Computed properties of ThCuNO (P4/nmm)

This crystal was modelled from ThCuPO (P4/nmm) by replacing P by N.

Method
VASP relaxed the cell in r2SCAN, with PBE PAW potentials (N, O, Cu, Th), a 520 eV cutoff, Gaussian smearing of 0.1 eV. That geometry also served for the hybrid HSE06 (VASP). A copy was also relaxed with PBEsol (VASP) and the machine-learned potential MACE-MPA-0.

Computing times, on virtual CPUs of a shared AMD EPYC server
Method | k-points | One run
r2SCAN (VASP) | 9×9×4 | 3.7 min on 4 CPUs
PBEsol (VASP) | 9×9×4 | 3.3 min on 1 CPU
LAK (VASP) | 9×9×4 | 14 min on 2 CPUs
HSE06 (VASP) | 8×8×4 | 26 min on 16 CPUs
sX-LDA (VASP) | 5×5×3 | 25 min on 16 CPUs
MACE-MPA-0 | n/a | 1.3 s on 1 CPU
One run is the wall time to compute the 8-atom cell from scratch, at fixed geometry with those k-points, plus any analysis of its bands, orbitals and charges, which differs between methods. HSE06 (VASP) takes its exact exchange from every second k-point along each axis.

A machine-learned potential finds that this structure, once disturbed, distorts and gains at least 188 meV per atom. Spin-orbit coupling is left out of the properties listed below, though the crystal holds Th. Optical values are for the mean permittivity over polarisations, from direct transitions, broadened by 0.1 eV or more, and lack excitons, local fields and phonons. They have a k-mesh of their own (18×18×8), which can leave them a few per cent off. For HSE06 they come from the transitions of r2SCAN, all moved by the difference between the direct gaps, which can jump by a few tenths of an eV where that gap changes its k-point or its bands. The onset of absorption is not the band gap. In tests on known crystals, it was typically 23% too low in PBEsol and 8% too low in r2SCAN, but 9% too high with the hybrid HSE06. In tests on transparent crystals, the index at 589 nm was typically 11% too high in PBEsol and 6% too high in r2SCAN, and 3 or 4% off with the hybrid HSE06. In tests on known crystals, the index and extinction at 193 nm were typically 0.1 off, and at times 0.6. A method whose gap is too narrow can find absorption in a crystal that is really transparent at that wavelength.

Structure
Tetragonal, P4/nmm (No. 129, origin choice 1), with a = 3.626 Å, c = 7.868 Å
O 2b (0, 0, 1/2)
N 2c (0, 1/2, 0.173)
Cu 2a (0, 0, 0)
Th 2c (1/2, 0, 0.313)

Th has 4 O at 2.34 Å.

Stability
At 0 K, MACE-MPA-0 finds it unstable against strain.

Properties
Property | r2SCAN | HSE06 | PBEsol | MACE-MPA-0
Band gap (eV) | 0.63 | 1.26 | 0.21 | n/a
Formation energy (eV/atom) | −1.763 | n/a | −1.669 | −1.631
Volume per atom (Å³) | 12.93 | n/a | 12.61 | 13.16
Onset of strong absorption (10 per μm), in eV | 2.70 | 3.30 | 2.50 | n/a
Reflectance at 589 nm (%) | 27.6 | 25.8 | 30.5 | n/a
Refractive index at 589 nm | 3.20 | 3.04 | 3.45 | n/a
Extinction coefficient at 193 nm | 1.98 | 1.66 | 2.09 | n/a
Harmonic-mean electron mass (m_e) | 0.327 | n/a | n/a | n/a

In r2SCAN the gap is indirect; the valence edge is mainly N p and Cu d; the conduction edge is mainly Th d and Th f.